Monoclinic BaSrAg2S2Se from first principles

BaSrAg2S2Se was built from Ba2Ag2S2Se (C2/m) by replacing 50% of the Ba by Sr in an ordered pattern.

r2SCAN: meta-GGA DFT (our DFT code), gave the structure
HSE06: hybrid DFT (VASP), at the r2SCAN geometry
PBEsol: plane-wave DFT (our DFT code), relaxed for itself

Computing times, on virtual CPUs of a shared AMD EPYC server
Method | k-points | One run
r2SCAN (our DFT code) | 6×6×5 | 2.3 min on 1 CPU
PBEsol (our DFT code) | 6×6×5 | 90 s on 1 CPU
r2SCAN+D3(BJ) (GPAW) | 6×6×5 | not given
DD-RSH-CAM+SOC (our DFT code) | 4×4×3 | 6.5 min on 4 CPUs
HSE06 (VASP) | 4×4×3 | not given
One run is the wall time to compute the 7-atom cell from scratch, at fixed geometry with those k-points, plus any analysis of its bands, orbitals and charges, which differs between methods. One run of DD-RSH-CAM+SOC (our DFT code) leaves out the run for its permittivity.

The formation energy's elemental references include the S8 molecule.

data_BaSrAg2S2Se
_symmetry_space_group_name_H-M 'Cm'
_symmetry_Int_Tables_number 8
_cell_length_a 14.748
_cell_length_b 4.401
_cell_length_c 6.122
_cell_angle_alpha 90
_cell_angle_beta 108.19
_cell_angle_gamma 90
loop_
_atom_site_label
_atom_site_fract_x
_atom_site_fract_y
_atom_site_fract_z
S1 0.676 0 0.6895
S2 0.3144 0 0.295
Se1 0.0087 0 0.0237
Ag1 0.9047 0 0.3142
Ag2 0.0911 0 0.6806
Sr1 0.6615 0 0.1865
Ba1 0.3435 0 0.8104

At 0 K, r2SCAN finds no imaginary vibration at the zone centre, though the machine-learned potential PET-OMat-S finds a vibration that is very soft or unstable. Its r2SCAN energy of mixing from Ba2Ag2S2Se and Sr2Ag2S2Se in the C2/m structure is +5 meV/atom.

Property | Method and value
Band gap (eV) | r2SCAN gives 1.37, HSE06 gives 1.91, PBEsol gives 0.98
Formation energy (eV/atom) | r2SCAN gives −1.416, PBEsol gives −1.221
Volume per atom (Å³) | r2SCAN gives 26.97, PBEsol gives 25.77
Mean static permittivity | r2SCAN gives 12.1

In r2SCAN the gap is indirect; the valence edge is mainly S p, Se p and Ag d.